Relaxed structures: Ca2MnPd3As4

In Ca2MnPd3As4, one Ca atom in 8 was replaced by Zr or Cd. All runs used one cell of 40 atoms, in which the atoms and the lattice relaxed.

Zr substituting for Ca in Ca2MnPd3As4 (P-4m2), 1 in 8, spin-polarized, relaxed in r2SCAN:
40
Lattice="0 -8.3501 0 -8.2329 0 0 -4.1164 4.1751 -11.0036" pbc="T T T"
Mn -8.233 -4.184 -10.958
Mn -8.233 0.009 -10.958
Pd -10.314 -2.088 -10.9
Pd -6.152 -2.088 -10.9
As -10.346 -4.226 -9.463
As -6.12 -4.226 -9.463
As -10.346 0.051 -9.463
As -6.12 0.051 -9.463
Zr -4.116 2.088 -8.625
Ca -4.116 -2.088 -8.285
Ca -8.233 -2.088 -8.157
Ca -8.233 2.088 -8.231
Pd -10.463 -4.324 -7.028
Pd -6.002 -4.324 -7.028
Pd -10.463 0.149 -7.028
Pd -6.002 0.149 -7.028
As -8.233 -4.209 -5.583
As -10.335 -2.088 -5.639
As -6.131 -2.088 -5.639
As -8.233 0.034 -5.583
As -6.129 -6.263 -5.421
As -2.104 -6.263 -5.421
As -4.116 -4.202 -5.358
As -4.116 0.027 -5.358
Pd -8.233 -2.088 -4.176
Pd -8.233 -6.263 -3.992
Pd -4.116 -2.088 -3.961
Pd -4.116 -6.263 -3.844
Ca -6.179 -4.164 -2.732
Ca -2.054 -4.164 -2.732
Ca -6.179 -0.011 -2.732
Ca -2.054 -0.011 -2.732
As -8.233 -2.088 -1.659
As -8.233 -6.263 -1.513
As -4.116 -2.088 -1.484
As -4.116 -6.263 -1.409
Mn -8.233 -4.157 -0.068
Mn -8.233 -0.018 -0.068
Pd -6.263 -2.088 0.001
Pd -1.97 -2.088 0.001

Zr substituting for Ca in Ca2MnPd3As4 (P-4m2), 1 in 8, spin-polarized, relaxed in PBEsol:
40
Lattice="0 -8.2005 0 -8.2958 0 0 -4.1479 4.1002 -10.7195" pbc="T T T"
Mn -8.296 -4.114 -10.669
Mn -8.296 0.014 -10.669
Mn -4.148 0.039 -10.71
Mn -4.148 4.061 -10.71
Pd -10.371 -2.05 -10.638
Pd -6.22 -2.05 -10.638
As -10.419 -4.154 -9.275
As -6.173 -4.154 -9.275
As -10.419 0.054 -9.275
As -6.173 0.054 -9.275
Zr -4.148 2.05 -8.418
Ca -8.296 2.05 -8.064
Ca -8.296 -2.05 -7.98
Ca -4.148 -2.05 -8.05
Pd -10.473 -4.24 -6.861
Pd -6.118 -4.24 -6.861
Pd -10.473 0.14 -6.861
Pd -6.118 0.14 -6.861
As -10.39 -2.05 -5.452
As -6.201 -2.05 -5.452
As -8.296 -4.144 -5.444
As -8.296 0.044 -5.444
As -4.148 -4.145 -5.322
As -4.148 0.045 -5.322
As -6.208 -6.15 -5.228
As -2.088 -6.15 -5.228
Pd -8.296 -2.05 -4.01
Pd -4.148 -2.05 -3.905
Pd -8.296 -6.15 -3.809
Pd -4.148 -6.15 -3.758
Ca -6.231 -4.09 -2.641
Ca -2.065 -4.09 -2.641
Ca -6.231 -0.01 -2.641
Ca -2.065 -0.01 -2.641
As -8.296 -2.05 -1.529
As -4.148 -2.05 -1.454
As -8.296 -6.15 -1.367
As -4.148 -6.15 -1.343
Pd -6.251 -2.05 -0.053
Pd -2.045 -2.05 -0.053

Cd substituting for Ca in Ca2MnPd3As4 (P-4m2), 1 in 8, spin-polarized, relaxed in r2SCAN:
40
Lattice="0 -8.2892 0 -8.3953 0 0 -4.1977 4.1446 -10.947" pbc="T T T"
Pd -10.531 -2.072 -10.916
Pd -6.26 -2.072 -10.916
Mn -8.395 0.028 -10.922
Mn -4.198 0.067 -10.939
Mn -8.395 4.117 -10.922
Mn -4.198 4.078 -10.939
As -10.476 -4.162 -9.465
As -6.315 -4.162 -9.465
As -10.476 0.018 -9.465
As -6.315 0.018 -9.465
Ca -4.198 -2.072 -8.222
Ca -8.395 2.072 -8.23
Ca -8.395 -2.072 -8.127
Cd -4.198 2.072 -8.102
Pd -10.659 -4.334 -7.003
Pd -6.132 -4.334 -7.003
Pd -10.659 0.189 -7.003
Pd -6.132 0.189 -7.003
As -8.395 -4.213 -5.598
As -6.238 -2.072 -5.578
As -2.157 -2.072 -5.578
As -8.395 0.068 -5.598
As -6.286 -6.217 -5.274
As -2.109 -6.217 -5.274
As -4.198 -4.164 -5.347
As -4.198 0.02 -5.347
Pd -8.395 -2.072 -4.239
Pd -4.198 -2.072 -3.976
Pd -8.395 -6.217 -3.942
Pd -4.198 -6.217 -3.851
Ca -6.314 -4.128 -2.711
Ca -2.081 -4.128 -2.711
Ca -6.314 -0.017 -2.711
Ca -2.081 -0.017 -2.711
As -8.395 -2.072 -1.666
As -8.395 -6.217 -1.476
As -4.198 -2.072 -1.517
As -4.198 -6.217 -1.407
Pd -6.332 -2.072 -0.106
Pd -2.063 -2.072 -0.106

Cd substituting for Ca in Ca2MnPd3As4 (P-4m2), 1 in 8, spin-polarized, relaxed in PBEsol:
40
Lattice="0 -8.2569 0 -8.2914 0 0 -4.1457 4.1284 -10.718" pbc="T T T"
Pd -10.41 -2.064 -10.688
Pd -6.172 -2.064 -10.688
Mn -8.291 0.025 -10.683
Mn -4.146 0.061 -10.714
Mn -8.291 4.103 -10.683
Mn -4.146 4.068 -10.714
As -10.321 -4.134 -9.314
As -6.262 -4.134 -9.314
As -10.321 0.005 -9.314
As -6.262 0.005 -9.314
Ca -4.146 -2.064 -8.079
Ca -8.291 2.064 -8.059
Cd -4.146 2.064 -8.064
Ca -8.291 -2.064 -7.961
Pd -10.548 -4.303 -6.884
Pd -6.035 -4.303 -6.884
Pd -10.548 0.175 -6.884
Pd -6.035 0.175 -6.884
As -8.291 -4.194 -5.486
As -6.149 -2.064 -5.477
As -2.143 -2.064 -5.477
As -8.291 0.066 -5.486
As -6.2 -6.193 -5.199
As -2.091 -6.193 -5.199
As -4.146 -4.136 -5.204
As -4.146 0.007 -5.204
Pd -8.291 -2.064 -4.119
Pd -8.291 -6.193 -3.85
Pd -4.146 -2.064 -3.823
Pd -4.146 -6.193 -3.74
Ca -6.237 -4.113 -2.642
Ca -2.055 -4.113 -2.642
Ca -6.237 -0.015 -2.642
Ca -2.055 -0.015 -2.642
As -8.291 -2.064 -1.595
As -8.291 -6.193 -1.412
As -4.146 -2.064 -1.39
As -4.146 -6.193 -1.319
Pd -6.282 -2.064 -0.062
Pd -2.009 -2.064 -0.062
